Monoclinic BiAs6 from first principles

BiAs6 was modelled from BiSb6 (C2/m; itself made from Sb by substitution) by replacing Sb by As.

We optimised the atoms and lattice with plane-wave PBEsol in GPAW, keeping the symmetry.

Computing times, on virtual CPUs of a shared server
Method | k-points | One run
PBEsol (GPAW) | 9×9×9 | 3.1 min on 8 CPUs
SCAN (VASP) | 9×9×9 | not given
One run is the wall time to compute the 7-atom cell from scratch, at fixed geometry with those k-points, plus any analysis of its bands, orbitals and charges, which differs between methods.

A machine-learned potential finds that this structure, once disturbed, distorts and gains at least 118 meV per atom. The density of states is a broadened average over interpolated bands, and can be 20% or more from the value at the Fermi level itself.

The crystal is monoclinic (C2/m). Its primitive cell in fractional coordinates:
a, b, c = 3.908, 6.207, 6.813 Å; α, β, γ = 80.12°, 106.67°, 108.35°
As 0.4192 0.1535 0.6848
As 0.8569 0.2978 0.4159
As 0.2989 0.4492 0.1486
As 0.7011 0.5508 0.8514
As 0.1431 0.7022 0.5841
As 0.5808 0.8465 0.3152
Bi 0 0 0

In PBEsol it is unstable against its elements.

Formation energy (eV/atom): PBEsol gives 0.103
Volume per atom (Å³): PBEsol gives 21.38
Density of states at E_F (states/eV per atom): PBEsol gives 0.46

It has no band gap in PBEsol, and the states at the Fermi level are mainly As p. The machine-learned potential MACE-MPA-0 has no result, as it relaxes the crystal to another structure.